Computed properties of ZrHfGeN (R3m)

This crystal was built from TiHfSiN (R3m; itself made from HfZrCN by substitution) by replacing Ti by Zr, then replacing Si by Ge.

Structure relaxed by PBEsol in the program VASP. Relaxed separately: the machine-learned potential PET-MAD-S 1.6.

Computing times, on virtual CPUs of a shared server
Method | k-points | One run
PBEsol (VASP) | 13×13×13 | 6.9 min on 1 CPU
r2SCAN (VASP) | 13×13×13 | 12 min on 2 CPUs
PET-MAD-S 1.6 | n/a | under 1 s on 1 CPU
One run is the wall time to compute the 4-atom cell from scratch, at fixed geometry with those k-points, plus any analysis of its bands, orbitals and charges, which differs between methods.

The density of states is a broadened average over interpolated bands, and can be 20% or more from the value at the Fermi level itself. The Fermi velocity is from interpolated bands, which at times puts it 10 to 20% too low.

The crystal is trigonal (R3m). Its primitive cell in POSCAR format:
ZrHfGeN
1.0
-3.242 0 0
1.621 -2.8077 0
1.621 0.9359 6.7258
N Ge Zr Hf
1 1 1 1
Direct
0.4946 0.7473 0.2419
0.503 0.2515 0.7545
0.9561 0.478 0.4341
0.0464 0.0232 0.0696

At 0 K, PET-MAD-S 1.6 finds it unstable, with imaginary vibration in a supercell of 16 atoms (down to 50i cm⁻¹).

Formation energy (eV/atom): PBEsol gives −1.241, PET-MAD-S 1.6 gives −1.261
Volume per atom (Å³): PBEsol gives 15.31, PET-MAD-S 1.6 gives 15.57
Bulk modulus (GPa): PET-MAD-S 1.6 gives 167
Density of states at E_F (states/eV per atom): PBEsol gives 0.41
Mean Fermi velocity (10⁵ m/s): PBEsol gives 6.1

It has no band gap in PBEsol, and the states at the Fermi level are mainly Zr d and Hf d.